Relaxed structures: Cs2HgGeBr6

Biaxial strain was applied to Cs2HgGeBr6 in the (001) plane. Positive strain is tensile. The atoms and the rest of the lattice relaxed, so that the only stress is the imposed one.

Cs2HgGeBr6 (P4/mmm), -1% biaxial strain in the (001) plane, relaxed in PBEsol (VASP):
{"group": "P4/mmm", "cell": {"a": 5.43, "c": 22.361}, "sites": [["Br", "1c", 0.5, 0.5, 0], ["Br", "1d", 0.5, 0.5, 0.5], ["Br", "2h", 0.5, 0.5, 0.242], ["Br", "4i", 0, 0.5, 0.1226], ["Br", "4i", 0, 0.5, 0.3699], ["Cs", "1a", 0, 0, 0], ["Cs", "1b", 0, 0, 0.5], ["Cs", "2g", 0, 0, 0.2493], ["Ge", "2h", 0.5, 0.5, 0.124], ["Hg", "2h", 0.5, 0.5, 0.3749]]}

Cs2HgGeBr6 (P4/mmm), -2% biaxial strain in the (001) plane, relaxed in PBEsol (VASP):
{"group": "P4/mmm", "cell": {"a": 5.375, "c": 22.532}, "sites": [["Br", "1c", 0.5, 0.5, 0], ["Br", "1d", 0.5, 0.5, 0.5], ["Br", "2h", 0.5, 0.5, 0.241], ["Br", "4i", 0, 0.5, 0.1222], ["Br", "4i", 0, 0.5, 0.3688], ["Cs", "1a", 0, 0, 0], ["Cs", "1b", 0, 0, 0.5], ["Cs", "2g", 0, 0, 0.2482], ["Ge", "2h", 0.5, 0.5, 0.1238], ["Hg", "2h", 0.5, 0.5, 0.3753]]}

Cs2HgGeBr6 (P4/mmm), -3% biaxial strain in the (001) plane, relaxed in PBEsol (VASP):
{"group": "P4/mmm", "cell": {"a": 5.32, "c": 22.726}, "sites": [["Br", "1c", 0.5, 0.5, 0], ["Br", "1d", 0.5, 0.5, 0.5], ["Br", "2h", 0.5, 0.5, 0.2398], ["Br", "4i", 0, 0.5, 0.1218], ["Br", "4i", 0, 0.5, 0.3673], ["Cs", "1a", 0, 0, 0], ["Cs", "1b", 0, 0, 0.5], ["Cs", "2g", 0, 0, 0.2467], ["Ge", "2h", 0.5, 0.5, 0.1237], ["Hg", "2h", 0.5, 0.5, 0.3761]]}

Cs2HgGeBr6 (P4/mmm), -3% biaxial strain in the (001) plane, other dimensions held, relaxed in PBEsol (VASP):
{"group": "P4/mmm", "cell": {"a": 5.32, "c": 22.198}, "sites": [["Br", "1c", 0.5, 0.5, 0], ["Br", "1d", 0.5, 0.5, 0.5], ["Br", "2h", 0.5, 0.5, 0.2417], ["Br", "4i", 0, 0.5, 0.1223], ["Br", "4i", 0, 0.5, 0.3688], ["Cs", "1a", 0, 0, 0], ["Cs", "1b", 0, 0, 0.5], ["Cs", "2g", 0, 0, 0.2484], ["Ge", "2h", 0.5, 0.5, 0.1237], ["Hg", "2h", 0.5, 0.5, 0.375]]}
